Crystal record: AuTlI2Br2 (C2/c)

AuTlI2Br2 was derived from AuTlBr4 (C2/m) by replacing 50% of the Br by I in an ordered pattern.

Structure relaxed by r2SCAN+rVV10 in our DFT code. Also run on that structure: the hybrid HSE06 (VASP) and the hybrid HISS+SOC (our DFT code). Relaxed separately: rVV10 (our DFT code).

Computing times, on virtual CPUs of a shared Intel Xeon server
Method | k-points | One run
r2SCAN+rVV10 (our DFT code) | 4×4×4 | 3.5 min on 2 CPUs
r2SCAN+rVV10 (VASP) | 4×4×4 | not given
rVV10 (our DFT code) | 4×4×4 | 2.4 min on 1 CPU
r2SCAN (our DFT code) | 4×4×4 | 3.8 min on 4 CPUs
TASK (VASP) | 4×4×4 | not given
HSE06 (VASP) | 2×2×2 | not given
HISS+SOC (our DFT code) | 2×2×2 | 8.8 min on 4 CPUs
One run is the wall time to compute the 12-atom cell from scratch, at fixed geometry with those k-points, plus any analysis of its bands, orbitals and charges, which differs between methods.

The formation energy's elemental references include the Br2 molecule and the I2 molecule. HISS is a doubly range-separated hybrid on PBE, with exact exchange only at middle range.

The crystal is monoclinic (C2/c). Its primitive cell in POSCAR format:
AuTlI2Br2
1.0
6.6537 4.1257 0
-4.2368 2.1538 -6.7373
-4.2368 2.1538 6.7373
Br I Au Tl
4 4 2 2
Direct
0.5617 0.968 0.7245
0.9383 0.532 0.7755
0.4383 0.2755 0.032
0.0617 0.2245 0.468
0.0502 0.4775 0.1838
0.4498 0.0225 0.3162
0.9498 0.8162 0.5225
0.5502 0.6838 0.9775
0.5 0.9915 0.0085
0 0.5085 0.4915
0 0.9941 0.0059
0.5 0.5059 0.4941

Property | Method and value
Band gap (eV) | r2SCAN+rVV10 gives 0.52, HSE06 gives 1.01, rVV10 gives 0.25, HISS+SOC gives 1.23
Formation energy (eV/atom) | r2SCAN+rVV10 gives −0.609, rVV10 gives −0.620
Volume per atom (Å³) | r2SCAN+rVV10 gives 35.72, rVV10 gives 36.26
Bulk modulus (GPa) | rVV10 gives 18
Harmonic-mean electron mass (m_e) | r2SCAN+rVV10 gives 0.531
Harmonic-mean hole mass (m_e) | r2SCAN+rVV10 gives 1.04

In r2SCAN+rVV10 the gap is indirect; the valence edge is mainly I p; the conduction edge is mainly I p and Au d. Local-orbital vdW-DF-C09 in the program SIESTA disagrees on the volume per atom, giving 32.91 Å³.

At 0 K, r2SCAN+rVV10 finds no imaginary vibration at the zone centre.